Relaxed structures: BP

One point defect at a time was put into BP: B-on-P antisite (site 2 of 2); B interstitial. The perfect cell has 36 atoms. Its lattice was held, and the atoms relaxed.

A neutral B-on-P antisite (site 2 of 2) in BP (P-6m2), 36-atom cell, spin-polarized, relaxed in rev-vdW-DF2 (VASP):
{"group": "R3m", "cell": {"a": 9.63, "c": 21.467}, "sites": [["B", "3a", 0, 0, 0.7224], ["B", "9b", 0.111, 0.2221, 0.5557], ["B", "9b", 0.1111, 0.2221, 0.8889], ["B", "9b", 0.1111, 0.2222, 0.2218], ["B", "9b", 0.2075, 0.1038, 0.7224], ["B", "9b", 0.2216, 0.4432, 0.0558], ["B", "9b", 0.2218, 0.4435, 0.7221], ["P", "3a", 0, 0, 0.0551], ["P", "3a", 0, 0, 0.3894], ["P", "9b", 0.2219, 0.1109, 0.5561], ["P", "9b", 0.2221, 0.1111, 0.2216], ["P", "9b", 0.2222, 0.1111, 0.8888], ["P", "18c", 0.005, 0.3363, 0.389]]}

A neutral B interstitial in BP (P-6m2), 36-atom cell, relaxed in rev-vdW-DF2 (VASP):
37
Lattice="-4.8148 -2.7798 7.1557 0 5.5596 7.1557 -4.8148 2.7798 -7.1557" pbc="T T T"
B -4.815 2.784 -7.07
B -6.401 1.847 -3.689
B -3.229 1.847 -3.69
B -4.815 4.633 -3.677
P -4.814 4.633 -0.864
B -6.429 0.006 0.07
B -3.201 0.005 0.071
P -6.408 1.879 0.141
P -3.221 1.879 0.141
B -8.028 2.778 0.085
B -1.601 2.778 0.085
B -4.815 2.93 0.177
B -6.289 5.484 0.177
B -3.34 5.484 0.177
B -4.815 4.633 1.086
B -4.815 4.633 2.846
B -4.815 -0.927 3.442
P -8.021 0.925 3.545
P -4.815 0.93 3.46
P -1.608 0.925 3.546
B -6.424 1.873 3.466
B -3.206 1.873 3.467
B -8.01 4.62 3.466
B -1.62 4.62 3.467
P -6.386 3.726 3.577
P -3.243 3.726 3.579
P -4.815 6.448 3.577
P -4.815 -0.927 7.171
B -4.815 2.769 7.226
P -4.815 4.633 7.16
P -6.447 1.85 7.297
P -3.182 1.85 7.297
P -8.041 4.61 7.297
P -1.589 4.61 7.297
P -6.423 3.705 10.616
P -3.207 3.705 10.616
P -4.815 0.931 10.701
